Relaxed structures: SrZrO3

In SrZrO3, every Sr atom was replaced by Mg, Ba or Pb. Each began in the structure of SrZrO3, and the atoms and the lattice relaxed within its symmetry.

MgZrO3 (I4/mcm), unstable to distortion according to a learned potential, relaxed in PBEsol (VASP):
{"group": "I4/mcm", "cell": {"a": 5.564, "c": 7.984}, "sites": [["Mg", "4b", 0, 0.5, 0.25], ["O", "4a", 0, 0, 0.25], ["O", "8h", 0.1588, 0.3412, 0], ["Zr", "4c", 0, 0, 0]]}

PbZrO3 (I4/mcm), unstable to distortion according to a learned potential, relaxed in PBEsol (VASP):
{"group": "I4/mcm", "cell": {"a": 5.776, "c": 8.364}, "sites": [["O", "4a", 0, 0, 0.25], ["O", "8h", 0.1939, 0.3061, 0], ["Pb", "4b", 0, 0.5, 0.25], ["Zr", "4c", 0, 0, 0]]}

BaZrO3 (I4/mcm), held on the lattice of SrZrO3, relaxed in PBEsol (VASP):
{"group": "I4/mcm", "cell": {"a": 5.744, "c": 8.332}, "sites": [["Ba", "4b", 0, 0.5, 0.25], ["O", "4a", 0, 0, 0.25], ["O", "8h", 0.2164, 0.2836, 0], ["Zr", "4c", 0, 0, 0]]}
